Crystal record: K3ScH6 (C2/m)

K3ScH6 was derived from K3ScF6 (C2/m) by replacing F by H.

Method
Structure relaxed by HSE06 in our DFT code. Also run on that structure: G0W0@r2SCAN (VASP). Relaxed separately: r2SCAN (our DFT code) and the machine-learned potential PET-MAD-S 1.6.

Computing times, on virtual CPUs of a shared AMD EPYC server
Method | k-points | One run
HSE06 (our DFT code) | 5×5×5 | 47 s on 2 CPUs
r2SCAN (our DFT code) | 5×5×5 | 32 s on 1 CPU
r2SCAN+rVV10 (our DFT code) | 5×5×5 | 30 s on 1 CPU
DD-RSH-CAM (our DFT code) | 3×3×3 | 42 s on 1 CPU
G0W0@r2SCAN (VASP) | 3×3×3 | not given
evGW0@PBEsol (VASP) | 2×2×2 | not given
G0W0+BSE (VASP) | 4×4×4 | not given
PET-MAD-S 1.6 | n/a | under 1 s on 1 CPU
One run is the wall time to compute the 10-atom cell from scratch, at fixed geometry with those k-points, plus any analysis of its bands, orbitals and charges, which differs between methods. One run of DD-RSH-CAM (our DFT code) leaves out the run for its permittivity. The time of a method with +BSE in its name includes its semilocal bands and screening, but not the run whose gap it borrows.

The G0W0@r2SCAN k-mesh misses a band edge, which was reached by a step of 0.14 eV along the r2SCAN bands.

Structure
{"space_group": "C2/m (No. 12)", "abc_angstrom": [10.924, 6.314, 6.389], "angles": [90, 124.33, 90], "sites": [["H", "4i", 0.2895, 0, 0.1997], ["H", "8j", 0.0514, 0.2785, 0.3405], ["K", "2a", 0, 0, 0], ["K", "4i", 0.2448, 0, 0.7326], ["Sc", "2d", 0, 0.5, 0.5]]}

Sc has 6 H at 1.99 to 2.00 Å.

Properties
Band gap (eV): HSE06 gives 4.24, G0W0@r2SCAN gives 6.12, r2SCAN gives 3.39
Formation energy (eV/atom): HSE06 gives −0.338, r2SCAN gives −0.370, PET-MAD-S 1.6 gives −0.347
Volume per atom (Å³): HSE06 gives 18.20, r2SCAN gives 18.02, PET-MAD-S 1.6 gives 17.64
Harmonic-mean electron mass (m_e): HSE06 gives 0.740, r2SCAN gives 0.879
Harmonic-mean hole mass (m_e): r2SCAN gives 1.89

In HSE06 the gap is indirect. The self-consistent evGW0@PBEsol in the program VASP gives a band gap of 6.33 eV. Excitons were added by the Bethe-Salpeter equation (G0W0+BSE, in VASP), on PBEsol bands moved rigidly to the gap of G0W0@r2SCAN. In tests, such excitons' binding energies lay up to 35% above those of published calculations. The ions are held still. In a polar crystal their screening weakens the real binding, at times severalfold if it is well under 1 eV. The equation's k-mesh and limited bands can put its refractive index 5% off, or 10% near the absorption edge. Too narrow a borrowed gap puts the excitons too low by as much, and an index too high. In G0W0+BSE, the lowest direct exciton's binding energy is 1.89 eV, the lowest bright exciton's energy is 4.72 eV and the mean refractive index at 589 nm is 1.73. The binding energy counts from the smallest direct gap, and that exciton is dark or weak.

Stability
At 0 K, PBEsol in our DFT code finds no imaginary vibration at the zone centre, though PET-MAD-S 1.6 finds it unstable against strain.